Relaxed structures: C

In pure C at 1.5 GPa, every C atom was replaced by Si or Ge. Each began in the structure of C, and the atoms and the lattice relaxed at 1.5 GPa within its symmetry.

C (Fd-3m), at 1.5 GPa, relaxed in PBEsol (VASP):
{"group": "Fd-3m", "origin": 2, "cell": {"a": 3.553}, "sites": [["C", "8a", 0.125, 0.125, 0.125]]}

C (Fd-3m), at 1.5 GPa, relaxed in BLYP (SIESTA):
{"group": "Fd-3m", "origin": 2, "cell": {"a": 3.627}, "sites": [["C", "8a", 0.125, 0.125, 0.125]]}

Ge (Fd-3m), at 1.5 GPa, relaxed in LDA (Quantum ESPRESSO):
{"group": "Fd-3m", "origin": 2, "cell": {"a": 5.581}, "sites": [["Ge", "8a", 0.125, 0.125, 0.125]]}

Ge (Fd-3m), at 1.5 GPa, relaxed in PBEsol (VASP):
{"group": "Fd-3m", "origin": 2, "cell": {"a": 5.66}, "sites": [["Ge", "8a", 0.125, 0.125, 0.125]]}

Ge (Fd-3m), at 1.5 GPa, relaxed in BLYP (SIESTA):
{"group": "Fd-3m", "origin": 2, "cell": {"a": 5.86}, "sites": [["Ge", "8a", 0.125, 0.125, 0.125]]}
